Relaxed structures: GeSi5

In GeSi5, every Ge atom was replaced by C or Sn. Each began in the structure of GeSi5, and the atoms and the lattice relaxed within its symmetry.

CSi5 (Imm2), relaxed in r2SCAN:
{"group": "Imm2", "cell": {"a": 3.556, "b": 10.822, "c": 5.095}, "sites": [["C", "2a", 0, 0, 0.4974], ["Si", "2b", 0, 0.5, 0.1954], ["Si", "4d", 0, 0.1442, 0.2817], ["Si", "4d", 0, 0.3362, 0.4969]]}

SnSi5 (Imm2), relaxed in r2SCAN:
{"group": "Imm2", "cell": {"a": 3.969, "b": 11.917, "c": 5.64}, "sites": [["Si", "2b", 0, 0.5, 0.284], ["Si", "4d", 0, 0.1781, 0.2337], ["Si", "4d", 0, 0.3309, 0.4996], ["Sn", "2a", 0, 0, 0.4993]]}

SnSi5 (Imm2), held on the lattice of GeSi5, relaxed in r2SCAN:
{"group": "Imm2", "cell": {"a": 3.875, "b": 11.617, "c": 5.475}, "sites": [["Si", "2b", 0, 0.5, 0.7153], ["Si", "4d", 0, 0.1785, 0.7669], ["Si", "4d", 0, 0.3309, 0.4993], ["Sn", "2a", 0, 0, 0.5023]]}
